Relaxed structures: Nb6PtPd

Biaxial strain was applied to Nb6PtPd in the (110) plane. Positive strain is tensile. The atoms and the rest of the lattice relaxed, so that the only stress is the imposed one.

Nb6PtPd (P4/mmm), -1% biaxial strain in the (110) plane, relaxed in PBE (VASP):
{"group": "Cmmm", "cell": {"a": 6.291, "b": 6.425, "c": 6.784}, "sites": [["Nb", "2b", 0, 0.5, 0], ["Nb", "2c", 0, 0.5, 0.5], ["Nb", "8m", 0.25, 0.25, 0.2501], ["Pd", "2d", 0, 0, 0.5], ["Pt", "2a", 0, 0, 0]]}

Nb6PtPd (P4/mmm), -0.5% biaxial strain in the (110) plane, relaxed in PBE (VASP):
{"group": "Cmmm", "cell": {"a": 6.323, "b": 6.389, "c": 6.818}, "sites": [["Nb", "2b", 0, 0.5, 0], ["Nb", "2c", 0, 0.5, 0.5], ["Nb", "8m", 0.25, 0.25, 0.25], ["Pd", "2d", 0, 0, 0.5], ["Pt", "2a", 0, 0, 0]]}

Nb6PtPd (P4/mmm), +0.5% biaxial strain in the (110) plane, relaxed in PBE (VASP):
{"group": "Cmmm", "cell": {"a": 6.322, "b": 6.387, "c": 6.887}, "sites": [["Nb", "2b", 0, 0.5, 0], ["Nb", "2c", 0, 0.5, 0.5], ["Nb", "8m", 0.25, 0.25, 0.2498], ["Pd", "2d", 0, 0, 0.5], ["Pt", "2a", 0, 0, 0]]}

Nb6PtPd (P4/mmm), +1% biaxial strain in the (110) plane, relaxed in PBE (VASP):
{"group": "Cmmm", "cell": {"a": 6.29, "b": 6.419, "c": 6.921}, "sites": [["Nb", "2b", 0, 0.5, 0], ["Nb", "2c", 0, 0.5, 0.5], ["Nb", "8m", 0.25, 0.25, 0.2497], ["Pd", "2d", 0, 0, 0.5], ["Pt", "2a", 0, 0, 0]]}

Nb6PtPd (P4/mmm), +1% biaxial strain in the (110) plane, other dimensions held, relaxed in PBE (VASP):
{"group": "Cmmm", "cell": {"a": 6.355, "b": 6.419, "c": 6.921}, "sites": [["Nb", "2b", 0, 0.5, 0], ["Nb", "2c", 0, 0.5, 0.5], ["Nb", "8m", 0.25, 0.25, 0.2496], ["Pd", "2d", 0, 0, 0.5], ["Pt", "2a", 0, 0, 0]]}
